Relaxed structures: SnPbGe2

The amount of P in SnPbGe2 was varied, by putting it in place of one Ge atom in cells of 32, 16 and 8 atoms. In each cell the atoms and the lattice relaxed.

P substituting for Ge in SnPbGe2 (P-4m2), 6.25% P, relaxed in PBE (Quantum ESPRESSO):
{"group": "Fmm2", "cell": {"a": 17.838, "b": 17.911, "c": 12.718}, "sites": [["Ge", "4a", 0, 0, 0.5042], ["Ge", "8b", 0.25, 0.25, 0.0035], ["Ge", "8c", 0, 0.25, 0.5066], ["Ge", "8d", 0.2484, 0, 0.0024], ["Ge", "16e", 0.1234, 0.1252, 0.2448], ["Ge", "16e", 0.1262, 0.1237, 0.7463], ["P", "4a", 0, 0, 0.0036], ["Pb", "8c", 0, 0.1255, 0.8759], ["Pb", "8c", 0, 0.1256, 0.376], ["Pb", "16e", 0.2488, 0.1247, 0.3746], ["Sn", "8d", 0.1222, 0, 0.1235], ["Sn", "8d", 0.1262, 0, 0.6243], ["Sn", "16e", 0.1252, 0.2494, 0.6262]]}

P substituting for Ge in SnPbGe2 (P-4m2), 12.5% P, relaxed in PBE (Quantum ESPRESSO):
16
Lattice="0 8.9299 0 -8.95 0 0 4.475 4.465 6.3531" pbc="T T T"
Pb -4.471 4.465 0.014
Pb -0.004 4.465 0.014
Ge -6.713 4.465 1.627
Ge -2.237 4.465 1.639
P -6.713 8.93 1.633
Ge -2.238 8.93 1.681
Sn -2.238 2.243 3.179
Sn -6.713 6.725 3.167
Sn -2.238 6.687 3.179
Sn -6.713 11.135 3.167
Ge -4.464 6.725 4.708
Ge -0.011 6.725 4.708
Ge -4.464 11.134 4.708
Ge -0.011 11.134 4.708
Pb 0.026 4.465 6.345
Pb 4.449 4.465 6.345

P substituting for Ge in SnPbGe2 (P-4m2), 25% P, relaxed in PBE (Quantum ESPRESSO):
8
Lattice="-4.4773 4.5032 0 -4.4773 -4.5032 0 4.4773 0 6.3172" pbc="T T T"
Pb -8.936 0 0.001
Pb -4.496 0 0.001
P -6.716 0 1.639
Ge -2.239 0 1.659
Sn -2.239 -2.316 3.143
Sn -2.239 2.316 3.143
Ge 0 -2.252 4.683
Ge 0 2.252 4.683
